Crystal record: CsAgF4 (P4/mmm)

This crystal was derived from CsCuF4 (P4/mmm) by replacing Cu by Ag.

We optimised the atoms and lattice with plane-wave r2SCAN in VASP, keeping the symmetry. We then ran RPA@r2SCAN (VASP) on the result. For comparison we relaxed it with PBEsol (VASP).

Computing times, on virtual CPUs of a shared Intel Xeon server
Method | k-points | One run
r2SCAN (VASP) | 10×10×6 | 4.1 min on 2 CPUs
PBEsol (VASP) | 10×10×6 | 3.5 min on 1 CPU
SCAN (VASP) | 10×10×6 | 3.6 min on 4 CPUs
MS-PBEl (VASP) | 10×10×6 | 8.2 min on 1 CPU
RPA@r2SCAN (VASP) | n/a | 2.7 h on 16 CPUs
One run is the wall time to compute the 6-atom cell from scratch, at fixed geometry with those k-points, plus any analysis of its bands, orbitals and charges, which differs between methods. The RPA's time for a cell covers about twenty starts of its program, on the primitive cell and several k-meshes, which count as one run.

A machine-learned potential finds that this structure, once disturbed, distorts and gains at least 54 meV per atom. The RPA's numerical error is about 5 meV per atom in a crystal with a clear gap and 15 in one without, or at times three times that, so it doesn't resolve smaller differences. Optical values are for the mean permittivity over polarisations, from direct transitions, broadened by 0.1 eV or more, and lack excitons, local fields and phonons. They have a k-mesh of their own (22×22×14), which can leave them a few per cent off. Free electrons have Gaussian fillings of 0.2 eV here, and an assumed damping of 0.1 eV. In tests on known metals, the reflectance of orange or red light was typically 5 points off, but up to 30 in coloured ones such as copper and gold. A good reflector's index mostly follows from the damping, and can be several times off. In tests on known crystals, the index and extinction at 193 nm were typically 0.1 off, and at times 0.6.

The crystal is tetragonal (P4/mmm). Its primitive cell in POSCAR format:
CsAgF4
1.0
4.1789 0 0
0 4.1789 0
0 0 6.3873
F Ag Cs
4 1 1
Direct
0 0.5 0.5
0.5 0 0.5
0.5 0.5 0.1923
0.5 0.5 0.8077
0.5 0.5 0.5
0 0 0

Property | r2SCAN | PBEsol | RPA@r2SCAN
Formation energy (eV/atom) | −1.899 | −1.728 | −1.645
Volume per atom (Å³) | 18.59 | 18.42 | n/a
Reflectance at 589 nm (%) | 20.9 | 14.5 | n/a
Refractive index at 589 nm | 0.66 | 0.75 | n/a
Extinction coefficient at 193 nm | 0.07 | 0.03 | n/a

It has no band gap in r2SCAN, and the states at the Fermi level are mainly Ag d and F p. In GPAW, PBEsol gives a reflectance at 589 nm of 10.5% (while in VASP it gives 14.5%). The hybrid HSE06 in the program VASP has no result, as it failed a test of convergence.

At 0 K, local-orbital LDA in the program SIESTA finds no imaginary vibration at the zone centre, though the machine-learned potential SevenNet-0 finds it unstable, with imaginary vibration in a supercell of 48 atoms (down to 183i cm⁻¹).